Relaxed structures: Ni3Ge

Hydrostatic pressure was applied to Ni3Ge. The atoms and the lattice relaxed at each pressure.

Ni3Ge (Pm-3m), at 2 GPa, relaxed in PBEsol (VASP):
{"group": "Pm-3m", "cell": {"a": 3.515}, "sites": [["Ge", "1a", 0, 0, 0], ["Ni", "3c", 0, 0.5, 0.5]]}

Ni3Ge (Pm-3m), at 6 GPa, relaxed in PBEsol (VASP):
{"group": "Pm-3m", "cell": {"a": 3.495}, "sites": [["Ge", "1a", 0, 0, 0], ["Ni", "3c", 0, 0.5, 0.5]]}
